Orthorhombic NaScZr2O6 from first principles

NaScZr2O6 was built from KLaZr2O6 (Pmm2; itself made from BaTiO3 by substitution) by replacing K by Na, then replacing La by Sc.

Structure relaxed by PBEsol in the program VASP. Also run on that structure: r2SCAN (VASP). Relaxed separately: the machine-learned potential SevenNet-l3i5.

Computing times, on virtual CPUs of a shared server
Method | k-points | One run
PBEsol (VASP) | 7×3×6 | 2.5 min on 1 CPU
r2SCAN (VASP) | 7×3×6 | 6.4 min on 1 CPU
SevenNet-l3i5 | n/a | under 1 s on 1 CPU
One run is the wall time to compute the 10-atom cell from scratch, at fixed geometry with those k-points, plus any analysis of its bands, orbitals and charges, which differs between methods.

A machine-learned potential finds that this structure, once disturbed, distorts and gains at least 159 meV per atom. In PBEsol, the valence edge lies off the points of symmetry and was only roughly located, which at times puts the hole mass 10% or more off.

Band gap (eV): PBEsol gives 2.94, r2SCAN gives 3.48
Formation energy (eV/atom): PBEsol gives −3.084, SevenNet-l3i5 gives −2.939
Volume per atom (Å³): PBEsol gives 13.80, SevenNet-l3i5 gives 14.49
Harmonic-mean electron mass (m_e): PBEsol gives 0.779
Harmonic-mean hole mass (m_e): PBEsol gives 1.88

In PBEsol the gap is indirect; the valence edge is mainly O p.

At 0 K, SevenNet-l3i5 finds it unstable, with imaginary vibration at the zone centre (down to 85i cm⁻¹).

data_NaScZr2O6
_symmetry_space_group_name_H-M 'Pmm2'
_symmetry_Int_Tables_number 25
_cell_length_a 4.004
_cell_length_b 8.236
_cell_length_c 4.185
_cell_angle_alpha 90
_cell_angle_beta 90
_cell_angle_gamma 90
loop_
_atom_site_label
_atom_site_fract_x
_atom_site_fract_y
_atom_site_fract_z
O1 0.5 0.2973 0.9684
O2 0 0 0.9706
O3 0 0.2523 0.4467
O4 0 0.5 0.0442
Na1 0.5 0 0.3712
Zr1 0 0.2439 0.9165
Sc1 0.5 0.5 0.2306

Zr has 6 O at 1.97 to 2.22 Å; Sc has 4 O at 2.00 to 2.15 Å.